Relaxed structures: SnHfO4

In SnHfO4, every Sn atom was replaced by Si or Ti. Each began in the structure of SnHfO4, and the atoms and the lattice relaxed within its symmetry.

SnHfO4 (Pnc2), relaxed in PBE (SIESTA):
{"group": "Pnc2", "cell": {"a": 5.289, "b": 4.914, "c": 5.789}, "sites": [["Hf", "2b", 0.5, 0, 0.8148], ["O", "4c", 0.1791, 0.2311, 0.8991], ["O", "4c", 0.3299, 0.7225, 0.6068], ["Sn", "2a", 0, 0, 0.1735]]}

SiHfO4 (started in P4/nbm), relaxed in PBE (SIESTA):
{"group": "Pban", "origin": 2, "cell": {"a": 5.092, "b": 5.095, "c": 4.539}, "sites": [["Hf", "2d", 0.25, 0.25, 0.5], ["O", "8m", 0.0751, 0.5753, 0.7535], ["Si", "2b", 0.25, 0.75, 0]]}

TiHfO4 (Pnc2), held on the lattice of SnHfO4, relaxed in PBEsol (VASP):
{"group": "Pnc2", "cell": {"a": 5.208, "b": 4.86, "c": 5.689}, "sites": [["Hf", "2b", 0.5, 0, 0.8323], ["O", "4c", 0.1627, 0.2369, 0.8733], ["O", "4c", 0.3209, 0.7083, 0.6184], ["Ti", "2a", 0, 0, 0.1842]]}

TiHfO4 (Pnc2), held on the lattice of SnHfO4, relaxed in PBE (SIESTA):
{"group": "Pnc2", "cell": {"a": 5.289, "b": 4.914, "c": 5.789}, "sites": [["Hf", "2b", 0.5, 0, 0.8335], ["O", "4c", 0.1638, 0.2388, 0.8709], ["O", "4c", 0.3203, 0.7083, 0.6183], ["Ti", "2a", 0, 0, 0.1883]]}
